Monoclinic WTi2ZrN4 from first principles

This crystal was derived from CrTi2ZrN4 (P2/m; itself made from TiN by substitution) by replacing Cr by W.

VASP relaxed the cell in PBEsol, with PBE PAW potentials (N, Ti_sv, Zr_sv, W_sv), a 520 eV cutoff, Gaussian smearing of 0.1 eV. A copy was also relaxed with the machine-learned potential PET-OMat-S.

Computing times, on virtual CPUs of a shared server
Method | k-points | One run
PBEsol (VASP) | 8×13×8 | 2.4 min on 4 CPUs
SCAN (VASP) | 8×13×8 | 5.3 min on 4 CPUs
PET-OMat-S | n/a | under 1 s on 1 CPU
One run is the wall time to compute the 8-atom cell from scratch, at fixed geometry with those k-points, plus any analysis of its bands, orbitals and charges, which differs between methods.

A machine-learned potential finds that this structure, once disturbed, distorts and gains at least 6 meV per atom. The density of states is a broadened average over interpolated bands, and can be 20% or more from the value at the Fermi level itself.

The crystal is monoclinic (P2/m). Its primitive cell in JSON:
{"lattice_angstrom": [[5.2491, 0.0, -0.0107], [0.0, 3.0488, 0.0], [-1.7595, 0.0, 5.0326]], "species": ["N", "N", "N", "N", "Ti", "Ti", "W", "Zr"], "fractional": [[0.7516, 0.0, 0.2364], [0.7602, 0.5, 0.768], [0.2398, 0.5, 0.232], [0.2484, 0.0, 0.7636], [0.0, 0.0, 0.0], [0.5, 0.5, 0.0], [0.0, 0.5, 0.5], [0.5, 0.0, 0.5]]}

At 0 K, PET-OMat-S finds it unstable, with imaginary vibration at the zone centre (down to 118i cm⁻¹).

Property | PBEsol | PET-OMat-S
Formation energy (eV/atom) | −1.482 | −1.312
Volume per atom (Å³) | 10.06 | 10.37
Bulk modulus (GPa) | n/a | 276
Density of states at E_F (states/eV per atom) | 0.42 | n/a

It has no band gap in PBEsol, and the states at the Fermi level are mainly Ti d and W d.